Relaxed structures: Ta3Pt

In Ta3Pt, every Pt atom was replaced by Rh, Pd or Ir. Each began in the structure of Ta3Pt, and the atoms and the lattice relaxed within its symmetry.

Ta3Pt (Pm-3n), relaxed in optB88-vdW (VASP):
{"group": "Pm-3n", "cell": {"a": 5.189}, "sites": [["Pt", "2a", 0, 0, 0], ["Ta", "6c", 0, 0.5, 0.25]]}

Ta3Pt (Pm-3n), relaxed in r2SCAN-L (VASP):
{"group": "Pm-3n", "cell": {"a": 5.185}, "sites": [["Pt", "2a", 0, 0, 0], ["Ta", "6c", 0, 0.5, 0.25]]}

Ta3Pt (Pm-3n), relaxed in MS2 (VASP):
{"group": "Pm-3n", "cell": {"a": 5.13}, "sites": [["Pt", "2a", 0, 0, 0], ["Ta", "6c", 0, 0.5, 0.25]]}

Ta3Pt (Pm-3n), relaxed in HISS+SOC (our DFT code):
{"group": "Pm-3n", "cell": {"a": 5.151}, "sites": [["Pt", "2a", 0, 0, 0], ["Ta", "6c", 0, 0.5, 0.25]]}

Ta3Rh (Pm-3n), relaxed in optB88-vdW (VASP):
{"group": "Pm-3n", "cell": {"a": 5.161}, "sites": [["Rh", "2a", 0, 0, 0], ["Ta", "6c", 0, 0.5, 0.25]]}

Ta3Rh (Pm-3n), relaxed in r2SCAN-L (VASP):
{"group": "Pm-3n", "cell": {"a": 5.158}, "sites": [["Rh", "2a", 0, 0, 0], ["Ta", "6c", 0, 0.5, 0.25]]}

Ta3Rh (Pm-3n), relaxed in MS2 (VASP):
{"group": "Pm-3n", "cell": {"a": 5.11}, "sites": [["Rh", "2a", 0, 0, 0], ["Ta", "6c", 0, 0.5, 0.25]]}

Ta3Rh (Pm-3n), relaxed in HISS+SOC (our DFT code):
{"group": "Pm-3n", "cell": {"a": 5.12}, "sites": [["Rh", "2a", 0, 0, 0], ["Ta", "6c", 0, 0.5, 0.25]]}

Ta3Rh (Pm-3n), relaxed in HSE06 (our DFT code):
{"group": "Pm-3n", "cell": {"a": 5.13}, "sites": [["Rh", "2a", 0, 0, 0], ["Ta", "6c", 0, 0.5, 0.25]]}

Ta3Pd (Pm-3n), relaxed in optB88-vdW (VASP):
{"group": "Pm-3n", "cell": {"a": 5.188}, "sites": [["Pd", "2a", 0, 0, 0], ["Ta", "6c", 0, 0.5, 0.25]]}

Ta3Pd (Pm-3n), relaxed in r2SCAN-L (VASP):
{"group": "Pm-3n", "cell": {"a": 5.185}, "sites": [["Pd", "2a", 0, 0, 0], ["Ta", "6c", 0, 0.5, 0.25]]}

Ta3Pd (Pm-3n), relaxed in MS2 (VASP):
{"group": "Pm-3n", "cell": {"a": 5.134}, "sites": [["Pd", "2a", 0, 0, 0], ["Ta", "6c", 0, 0.5, 0.25]]}

Ta3Pd (Pm-3n), relaxed in HISS+SOC (our DFT code):
{"group": "Pm-3n", "cell": {"a": 5.155}, "sites": [["Pd", "2a", 0, 0, 0], ["Ta", "6c", 0, 0.5, 0.25]]}

Ta3Ir (Pm-3n), relaxed in optB88-vdW (VASP):
{"group": "Pm-3n", "cell": {"a": 5.166}, "sites": [["Ir", "2a", 0, 0, 0], ["Ta", "6c", 0, 0.5, 0.25]]}

Ta3Ir (Pm-3n), relaxed in r2SCAN-L (VASP):
{"group": "Pm-3n", "cell": {"a": 5.16}, "sites": [["Ir", "2a", 0, 0, 0], ["Ta", "6c", 0, 0.5, 0.25]]}

Ta3Ir (Pm-3n), relaxed in MS2 (VASP):
{"group": "Pm-3n", "cell": {"a": 5.11}, "sites": [["Ir", "2a", 0, 0, 0], ["Ta", "6c", 0, 0.5, 0.25]]}

Ta3Ir (Pm-3n), relaxed in HISS+SOC (our DFT code):
{"group": "Pm-3n", "cell": {"a": 5.123}, "sites": [["Ir", "2a", 0, 0, 0], ["Ta", "6c", 0, 0.5, 0.25]]}

Ta3Ir (Pm-3n), relaxed in HSE06 (our DFT code):
{"group": "Pm-3n", "cell": {"a": 5.134}, "sites": [["Ir", "2a", 0, 0, 0], ["Ta", "6c", 0, 0.5, 0.25]]}
